Computed properties of LaTi2Al4 (I4/mmm)

This crystal was built from LaNb2Al4 (I4/mmm) by replacing Nb by Ti.

Our DFT code relaxed the cell in r2SCAN, with our DFT code's soft PAW datasets, plane waves to 500 eV, Gaussian smearing of 0.1 eV. A copy was also relaxed with the hybrid HSE06 (our DFT code), PBEsol (our DFT code) and the hybrid HISS+SOC (our DFT code).

Computing times, on virtual CPUs of a shared AMD EPYC server
Method | k-points | One run
r2SCAN (our DFT code) | 9×9×9 | 54 s on 1 CPU
PBEsol (our DFT code) | 9×9×9 | 33 s on 1 CPU
OFR2 (VASP) | 9×9×9 | not given
TPSS (VASP) | 9×9×9 | not given
HSE06 (our DFT code) | 7×7×7 | 27 s on 4 CPUs
HISS+SOC (our DFT code) | 7×7×7 | 2.1 min on 12 CPUs
PBEsol+DMFT (w2dynamics) | 8×8×8 | not given
One run is the wall time to compute the 7-atom cell from scratch, at fixed geometry with those k-points, plus any analysis of its bands, orbitals and charges, which differs between methods. DMFT's k-points and times are for primitive cells, which can have fewer atoms, and one run covers its bands and all the iterations of its loop.

HSE06 tends to make a metal's bands too wide and its moments too large, so a GGA is often nearer to measurement. HISS+SOC tends to make a metal's bands too wide and its moments too large, so a GGA is often nearer to measurement. HISS is a doubly range-separated hybrid on PBE, with exact exchange only at middle range. The density of states is a broadened average over interpolated bands, and can be 20% or more from the value at the Fermi level itself.

The crystal is tetragonal (I4/mmm). Its primitive cell in extended XYZ format, in Å:
7
Lattice="-3.5332 3.5332 2.7046 3.5332 -3.5332 2.7046 3.5332 3.5332 -2.7046" pbc="T T T"
Al 2.156 2.156 0
Al 1.378 1.378 2.705
Al 1.378 -1.378 2.705
Al -1.378 1.378 2.705
Ti 0 3.533 1.352
Ti 3.533 0 1.352
La 0 0 0

Property | Method and value
Formation energy (eV/atom) | r2SCAN gives −0.396, HSE06 gives −0.411, PBEsol gives −0.374
Volume per atom (Å³) | r2SCAN gives 19.29, HSE06 gives 19.30, PBEsol gives 18.63, HISS+SOC gives 19.23
Bulk modulus (GPa) | HSE06 gives 93, PBEsol gives 88
Density of states at E_F (states/eV per atom) | r2SCAN gives 1.01, HSE06 gives 0.65, PBEsol gives 1.00, HISS+SOC gives 0.58
Shear modulus (GPa) | HSE06 gives 52, PBEsol gives 48
Debye temperature from elasticity (K) | HSE06 gives 435, PBEsol gives 416
Highest phonon at Γ (cm⁻¹) | HSE06 gives 313, PBEsol gives 286

It has no band gap in r2SCAN. It has none in HSE06 or HISS+SOC either. Dynamical mean-field theory (PBEsol+DMFT in w2dynamics; U = 3.7 eV and J = 0.57 eV on Ti d; no 4f states) describes the paramagnet at 600 K. Such results depend on U and J. The paramagnet is a Fermi liquid. It has a mass enhancement of 1.2 and no large unscreened d moment.

At 0 K, PBEsol finds an imaginary vibration in a supercell of 56 atoms, which may only come from too few k-points, though PBEsol in the program VASP finds no imaginary vibration at the zone centre.